YZr3 (P-6m2)

The starting structure is a calculated one from the Alexandria database (agm003165918).

How was it computed?
r2SCAN: meta-GGA DFT (our DFT code), gave the structure
HSE06: hybrid DFT (our DFT code), relaxed for itself

Computing times, on virtual CPUs of a shared AMD EPYC server
Method | k-points | One run
r2SCAN (our DFT code) | 13×13×4 | 43 s on 1 CPU
mBEEF (VASP) | 13×13×4 | not given
r2SCAN+SOC (our DFT code) | 13×13×4 | 75 s on 1 CPU
HSE06 (our DFT code) | 11×11×3 | 61 s on 4 CPUs
HISS+SOC (our DFT code) | 11×11×3 | 63 s on 16 CPUs
One run is the wall time to compute the 4-atom cell from scratch, at fixed geometry with those k-points, plus any analysis of its bands, orbitals and charges, which differs between methods.

The plasma energy is the unscreened one, from the bands' slopes on the Fermi surface, which was sampled on a fine grid of its own, and not on the k-mesh. It is not the plasmon's energy, which is shifted by transitions between bands. Among metals that have been measured, Drude fits to optical data mostly come within 10% of such values for simple and noble metals. They are up to about 40% lower for transition metals and their compounds, and lower still for strongly correlated ones. The mean over directions is a root mean square, and can be far from the value in any one direction: here the values in the basal plane and along c differ by a factor of up to 1.7. The resistivity is only the part that phonons cause in a perfect, ordered crystal, by the Boltzmann equation with harmonic phonons and no thermal expansion. In tests, half of 74 compounds measured 1.1 to 2 times r2SCAN's value, or 1.2 to 2.1 times PBEsol's, in part from their defects. A quarter measured more, carbides often several times as much, and a few about a third less than was computed. With a mean free path under about 3 nm a real metal's resistivity begins to saturate. That is left out, and may be why PBEsol puts titanium's and vanadium's about 25% high. Vanadium's is 60% high in r2SCAN, which makes its coupling too strong. The mean over directions is the inverse of the mean conductivity, and is near a polycrystal's value. HSE06 tends to make a metal's bands too wide and its moments too large, so a GGA is often nearer to measurement.

Where are the atoms?
data_YZr3
_symmetry_space_group_name_H-M 'P-6m2'
_symmetry_Int_Tables_number 187
_cell_length_a 3.332
_cell_length_b 3.332
_cell_length_c 10.557
_cell_angle_alpha 90
_cell_angle_beta 90
_cell_angle_gamma 120
loop_
_atom_site_label
_atom_site_fract_x
_atom_site_fract_y
_atom_site_fract_z
Y1 0.6667 0.3333 0
Zr1 0.6667 0.3333 0.5
Zr2 0 0 0.2631

What does the calculation predict?
Property | r2SCAN | HSE06
Formation energy (eV/atom) | 0.067 | 0.071
Volume per atom (Å³) | 25.38 | 25.45
Resistivity from phonons at 300 K (mean over directions), in μΩ cm | 94.8 | n/a
Drude plasma energy (mean over directions), in eV | 2.82 | n/a

It has no band gap in r2SCAN, and the states at the Fermi level are mainly Zr d and Y d. It has none in HSE06 or HISS+SOC either. LDA in the program GPAW disagrees on the volume per atom, giving 23.20 Å³.

What is known of its stability?
At 0 K, r2SCAN finds no imaginary vibration in a supercell of 200 atoms. In r2SCAN it is unstable against its elements.